Relaxed structures: FePtNi6

Shear strain was applied to FePtNi6 between [110] and [001]. The strain is the decrease of the right angle between them, in hundredths of a radian. Only the atoms relaxed in the strained cells.

FePtNi6 (P4/mmm), +1.2% shear strain between [110] and [001], spin-polarized, relaxed in PBEsol (VASP):
{"group": "C2/m", "cell": {"a": 5.02, "b": 5.02, "c": 7.073, "beta": 90.69}, "sites": [["Fe", "2a", 0, 0, 0], ["Ni", "2b", 0, 0.5, 0], ["Ni", "2d", 0, 0.5, 0.5], ["Ni", "8j", 0.2496, 0.2504, 0.7609], ["Pt", "2c", 0, 0, 0.5]]}

FePtNi6 (P4/mmm), +2.4% shear strain between [110] and [001], spin-polarized, relaxed in PBEsol (VASP):
{"group": "C2/m", "cell": {"a": 5.02, "b": 5.02, "c": 7.073, "beta": 91.38}, "sites": [["Fe", "2a", 0, 0, 0], ["Ni", "2b", 0, 0.5, 0], ["Ni", "2d", 0, 0.5, 0.5], ["Ni", "8j", 0.2492, 0.2508, 0.7609], ["Pt", "2c", 0, 0, 0.5]]}

FePtNi6 (P4/mmm), +3.6% shear strain between [110] and [001], spin-polarized, relaxed in PBEsol (VASP):
{"group": "C2/m", "cell": {"a": 5.02, "b": 5.02, "c": 7.074, "beta": 92.06}, "sites": [["Fe", "2a", 0, 0, 0], ["Ni", "2b", 0, 0.5, 0], ["Ni", "2d", 0, 0.5, 0.5], ["Ni", "8j", 0.2489, 0.2511, 0.7609], ["Pt", "2c", 0, 0, 0.5]]}
